Computed properties of ZrNb2Pt (Ama2)

This crystal was derived from Nb3Pt (Pm-3n) by replacing 33.3% of the Nb by Zr in an ordered pattern.

How was it computed?
We optimised the atoms and lattice with plane-wave r2SCAN in VASP, keeping the symmetry. We then ran the hybrid HSE06 (VASP) on the result. For comparison we relaxed it with PBEsol (VASP).

Computing times, on virtual CPUs of a shared Intel Xeon server
Method | k-points | One run
r2SCAN (VASP) | 7×7×7 | not given
r2SCAN (GPAW) | 7×7×7 | 4.9 min on 8 CPUs
PBEsol (VASP) | 7×7×7 | not given
r2SCAN-L (VASP) | 7×7×7 | not given
HSE06 (VASP) | 6×6×6 | not given
One run is the wall time to compute the 8-atom cell from scratch, at fixed geometry with those k-points, plus any analysis of its bands, orbitals and charges, which differs between methods. HSE06 (VASP) takes its exact exchange from every second k-point along each axis.

HSE06 tends to make a metal's bands too wide and its moments too large, so a GGA is often nearer to measurement. The density of states is a broadened average over interpolated bands, and can be 20% or more from the value at the Fermi level itself.

Where are the atoms?
The crystal is orthorhombic (Ama2). Its primitive cell in JSON:
{"lattice_angstrom": [[5.2595, 0.0102, 0.0], [0.0102, 5.2595, 0.0], [0.0, 0.0, 5.244]], "species": ["Nb", "Nb", "Nb", "Nb", "Zr", "Zr", "Pt", "Pt"], "fractional": [[0.2477, 0.0051, 0.5], [0.4949, 0.2523, 0.0], [0.0042, 0.4958, 0.75], [0.0042, 0.4958, 0.25], [0.7516, 0.0027, 0.5], [0.4973, 0.7484, 0.0], [0.9976, 0.9974, 0.0], [0.5026, 0.5024, 0.5]]}

What is known of its stability?
At 0 K, the machine-learned potential PET-OMAD-S finds no imaginary vibration in a supercell of 64 atoms. Its r2SCAN energy of mixing from Nb3Pt and Zr3Pt in the Pm-3n structure is −13 meV/atom.

What does the calculation predict?
Property | Method and value
Formation energy (eV/atom) | r2SCAN gives −0.527, PBEsol gives −0.490
Volume per atom (Å³) | r2SCAN gives 18.13, PBEsol gives 17.68
Density of states within 0.4 eV of E_F (states/eV per atom) | r2SCAN gives 0.73, HSE06 gives 0.50, PBEsol gives 0.81

It has no band gap in r2SCAN, and the states at the Fermi level are mainly Nb d. It has none in HSE06 either.